Cubic La3Hg3Bi4 from first principles

La3Hg3Bi4 was built from La3Au3Bi4 (I-43d) by replacing Au by Hg.

r2SCAN: meta-GGA DFT (VASP), gave the structure
PBEsol: plane-wave DFT (VASP), relaxed for itself
MACE-MPA-0: machine-learned potential, relaxed for itself
EV93: DFT with a GGA for band gaps (VASP), at the r2SCAN geometry

Computing times, on virtual CPUs of a shared Intel Xeon server
Method | k-points | One run
r2SCAN (VASP) | 5×5×5 | 8.7 min on 16 CPUs
PBEsol (VASP) | 5×5×5 | 5.6 min on 16 CPUs
EV93 (VASP) | 5×5×5 | 5.1 min on 8 CPUs
HSE06 (VASP) | 3×3×3 | 55 min on 16 CPUs
MACE-MPA-0 | n/a | under 1 s on 1 CPU
One run is the wall time to compute the 20-atom cell from scratch, at fixed geometry with those k-points, plus any analysis of its bands, orbitals and charges, which differs between methods.

EV93 is Engel and Vosko's GGA, whose exchange was fitted to atoms' potentials and not to energies. The density of states is a broadened average over interpolated bands, and can be 20% or more from the value at the Fermi level itself.

The crystal is cubic (I-43d). Its primitive cell in extended XYZ format, in Å:
20
Lattice="-5.3561 5.3561 5.3561 5.3561 -5.3561 5.3561 5.3561 5.3561 -5.3561" pbc="T T T"
La 5.356 2.678 1.339
La 2.678 1.339 5.356
La 5.356 -2.678 4.017
La -2.678 4.017 5.356
La 4.017 5.356 -2.678
La 1.339 5.356 2.678
Hg 0 8.034 1.339
Hg 8.034 1.339 0
Hg 0 2.678 4.017
Hg 2.678 4.017 0
Hg 4.017 0 2.678
Hg 1.339 0 8.034
Bi 1.683 -1.683 3.673
Bi 6.351 -0.995 0.995
Bi 1.683 1.683 1.683
Bi 0.995 6.351 -0.995
Bi 3.673 1.683 -1.683
Bi -0.995 0.995 6.351
Bi -1.683 3.673 1.683
Bi 4.361 4.361 4.361

Property | Method and value
Formation energy (eV/atom) | r2SCAN gives −0.624, MACE-MPA-0 gives −0.565
Volume per atom (Å³) | r2SCAN gives 30.73, PBEsol gives 29.47, MACE-MPA-0 gives 30.67
Bulk modulus (GPa) | MACE-MPA-0 gives 49
Density of states within 0.4 eV of E_F (states/eV per atom) | r2SCAN gives 0.54, PBEsol gives 0.57, EV93 gives 0.61

It has no band gap in r2SCAN. PBEsol in the program GPAW has no result, as it didn't converge within the allowed steps.

At 0 K, MACE-MPA-0 finds no imaginary vibration at the zone centre.